Crystal record: PdAl2Ge2 (P-3m1)

The starting structure is that of MgAl2C2 (P-3m1), with C replaced by Ge and Mg replaced by Pd.

Method
VASP relaxed the cell in LDA, with PBE PAW potentials (Al, Ge_d, Pd), a 500 eV cutoff, Gaussian smearing of 0.1 eV. A copy was also relaxed with the machine-learned potential PET-OMat-S.

Computing times, on virtual CPUs of a shared server
Method | k-points | One run
LDA (VASP) | 11×11×6 | 75 s on 1 CPU
PET-OMat-S | n/a | under 1 s on 1 CPU
One run is the wall time to compute the 5-atom cell from scratch, at fixed geometry with those k-points, plus any analysis of its bands, orbitals and charges, which differs between methods.

A machine-learned potential finds that this structure, once disturbed, distorts and gains at least 69 meV per atom. The density of states is a broadened average over interpolated bands, and can be 20% or more from the value at the Fermi level itself.

Properties
Method | Formation energy (eV/atom) | Volume per atom (Å³) | Bulk modulus (GPa) | Density of states at E_F (states/eV per atom)
LDA | −0.141 | 17.38 | n/a | 0.33
PET-OMat-S | −0.136 | 18.36 | 77 | n/a

It has no band gap in LDA. LAK in the program VASP has no result, as it relaxes the parent to another structure.

Stability
At 0 K, PET-OMat-S finds it unstable, with imaginary vibration in a supercell of 40 atoms (down to 67i cm⁻¹).

Structure
{"space_group": "P-3m1 (No. 164)", "abc_angstrom": [4.051, 4.051, 6.112], "angles": [90, 90, 120], "sites": [["Al", "2d", 0.6667, 0.3333, 0.156], ["Ge", "2d", 0.3333, 0.6667, 0.3733], ["Pd", "1a", 0, 0, 0]]}